Relaxed structures: Sc3RuPt2

Films of Sc3RuPt2 with (110) faces were cut to different thicknesses. Each has the bulk's composition, and bare surfaces. The in-plane lattice was held at the bulk's, and all atoms relaxed.

Sc3RuPt2 (P4/mmm), relaxed in PBEsol:
{"group": "P4/mmm", "cell": {"a": 3.282, "c": 9.314}, "sites": [["Pt", "2h", 0.5, 0.5, 0.1654], ["Ru", "1d", 0.5, 0.5, 0.5], ["Sc", "1a", 0, 0, 0], ["Sc", "2g", 0, 0, 0.3395]]}

Sc3RuPt2 (P4/mmm), relaxed in r2SCAN+SOC:
{"group": "P4/mmm", "cell": {"a": 3.307, "c": 9.378}, "sites": [["Pt", "2h", 0.5, 0.5, 0.1651], ["Ru", "1d", 0.5, 0.5, 0.5], ["Sc", "1a", 0, 0, 0], ["Sc", "2g", 0, 0, 0.3393]]}

The (110) surface of Sc3RuPt2 (P4/mmm), 4.6 Å film, relaxed in r2SCAN:
12
Lattice="9.3903 0 0 0 4.6777 0 0 0 15.3211" pbc="T T F"
Sc 0 2.339 6.479
Sc 3.205 2.339 6.506
Sc 6.185 2.339 6.506
Pt 1.543 0 6.664
Ru 4.695 0 6.708
Pt 7.848 0 6.664
Ru 4.695 2.339 8.613
Pt 1.543 2.339 8.657
Pt 7.848 2.339 8.657
Sc 0 0 8.842
Sc 3.205 0 8.816
Sc 6.185 0 8.816

The (110) surface of Sc3RuPt2 (P4/mmm), 4.6 Å film, relaxed in PBEsol:
12
Lattice="9.3141 0 0 0 4.6421 0 0 0 15.3211" pbc="T T F"
Sc 0 2.321 6.468
Sc 3.175 2.321 6.502
Sc 6.14 2.321 6.502
Pt 1.529 0 6.682
Ru 4.657 0 6.73
Pt 7.785 0 6.682
Pt 1.529 2.321 8.64
Ru 4.657 2.321 8.591
Pt 7.785 2.321 8.64
Sc 3.175 0 8.819
Sc 6.14 0 8.819
Sc 0 0 8.853

The (110) surface of Sc3RuPt2 (P4/mmm), 7.0 Å film, relaxed in r2SCAN:
18
Lattice="9.3903 0 0 0 4.6777 0 0 0 17.6422" pbc="T T F"
Sc 0 2.339 6.458
Sc 3.18 2.339 6.513
Sc 6.211 2.339 6.513
Pt 1.56 0 6.618
Pt 7.83 0 6.618
Ru 4.695 0 6.666
Sc 0 0 8.821
Sc 3.189 0 8.821
Sc 6.201 0 8.821
Pt 1.528 2.339 8.821
Ru 4.695 2.339 8.821
Pt 7.863 2.339 8.821
Pt 1.56 0 11.024
Ru 4.695 0 10.976
Pt 7.83 0 11.024
Sc 3.18 2.339 11.129
Sc 6.211 2.339 11.129
Sc 0 2.339 11.184

The (110) surface of Sc3RuPt2 (P4/mmm), 7.0 Å film, relaxed in PBEsol:
18
Lattice="9.3141 0 0 0 4.6421 0 0 0 17.6422" pbc="T T F"
Sc 0 2.321 6.469
Sc 3.157 2.321 6.523
Sc 6.157 2.321 6.523
Pt 1.549 0 6.634
Pt 7.765 0 6.634
Ru 4.657 0 6.689
Sc 0 0 8.821
Sc 3.162 0 8.821
Sc 6.152 0 8.821
Pt 1.516 2.321 8.821
Ru 4.657 2.321 8.821
Pt 7.798 2.321 8.821
Pt 1.549 0 11.009
Ru 4.657 0 10.953
Pt 7.765 0 11.009
Sc 3.157 2.321 11.119
Sc 6.157 2.321 11.119
Sc 0 2.321 11.173

The (110) surface of Sc3RuPt2 (P4/mmm), 9.3 Å film, relaxed in r2SCAN:
24
Lattice="9.3903 0 0 0 4.6777 0 0 0 19.9633" pbc="T T F"
Sc 0 2.339 6.418
Sc 3.178 2.339 6.51
Sc 6.213 2.339 6.51
Pt 1.561 0 6.64
Pt 7.829 0 6.64
Ru 4.695 0 6.696
Sc 0 0 8.811
Sc 3.186 0 8.829
Sc 6.205 0 8.829
Pt 1.536 2.339 8.767
Ru 4.695 2.339 8.803
Pt 7.855 2.339 8.767
Sc 3.186 2.339 11.135
Sc 6.205 2.339 11.135
Pt 1.536 0 11.197
Ru 4.695 0 11.16
Pt 7.855 0 11.197
Sc 0 2.339 11.152
Pt 1.561 2.339 13.324
Ru 4.695 2.339 13.268
Pt 7.829 2.339 13.324
Sc 0 0 13.546
Sc 3.178 0 13.454
Sc 6.213 0 13.454

The (110) surface of Sc3RuPt2 (P4/mmm), 9.3 Å film, relaxed in PBEsol:
24
Lattice="9.3141 0 0 0 4.6421 0 0 0 19.9633" pbc="T T F"
Sc 0 2.321 6.434
Sc 3.157 2.321 6.528
Sc 6.157 2.321 6.528
Pt 1.549 0 6.667
Ru 4.657 0 6.733
Pt 7.765 0 6.667
Sc 0 0 8.824
Sc 3.16 0 8.842
Sc 6.154 0 8.842
Pt 1.525 2.321 8.771
Ru 4.657 2.321 8.806
Pt 7.789 2.321 8.771
Sc 0 2.321 11.139
Sc 3.16 2.321 11.121
Sc 6.154 2.321 11.121
Pt 1.525 0 11.192
Ru 4.657 0 11.158
Pt 7.789 0 11.192
Ru 4.657 2.321 13.23
Pt 1.549 2.321 13.296
Pt 7.765 2.321 13.296
Sc 3.157 0 13.436
Sc 6.157 0 13.436
Sc 0 0 13.529

The (110) surface of Sc3RuPt2 (P4/mmm), 9.3 Å film, relaxed in r2SCAN+SOC:
24
Lattice="9.3784 0 0 0 4.6762 0 0 0 19.9633" pbc="T T F"
Sc 0 2.338 6.413
Sc 3.167 2.338 6.509
Sc 6.211 2.338 6.509
Pt 1.557 0 6.64
Pt 7.821 0 6.64
Ru 4.689 0 6.693
Sc 0 0 8.811
Sc 3.178 0 8.83
Sc 6.201 0 8.83
Pt 1.533 2.338 8.764
Ru 4.689 2.338 8.802
Pt 7.846 2.338 8.764
Sc 3.178 2.338 11.133
Sc 6.201 2.338 11.133
Pt 1.533 0 11.199
Ru 4.689 0 11.161
Pt 7.846 0 11.199
Sc 0 2.338 11.152
Pt 1.557 2.338 13.324
Ru 4.689 2.338 13.27
Pt 7.821 2.338 13.324
Sc 3.167 0 13.454
Sc 6.211 0 13.454
Sc 0 0 13.55
